Relaxed structures: HfZrC2

In HfZrC2, every Hf atom was replaced by Ti, V, Nb or Ta. Each began in the structure of HfZrC2, and the atoms and the lattice relaxed within its symmetry.

TaZrC2 (P4/nmm), relaxed in PBEsol (VASP):
{"group": "P4/nmm", "origin": 2, "cell": {"a": 3.219, "c": 9.099}, "sites": [["C", "2c", 0.25, 0.25, 0.1344], ["C", "2c", 0.25, 0.25, 0.6191], ["Ta", "2c", 0.25, 0.25, 0.374], ["Zr", "2c", 0.25, 0.25, 0.8734]]}

TiZrC2 (P4/nmm), held on the lattice of HfZrC2, relaxed in PBEsol (VASP):
{"group": "P4/nmm", "origin": 2, "cell": {"a": 3.28, "c": 9.276}, "sites": [["C", "2c", 0.25, 0.25, 0.1355], ["C", "2c", 0.25, 0.25, 0.614], ["Ti", "2c", 0.25, 0.25, 0.3847], ["Zr", "2c", 0.25, 0.25, 0.8655]]}
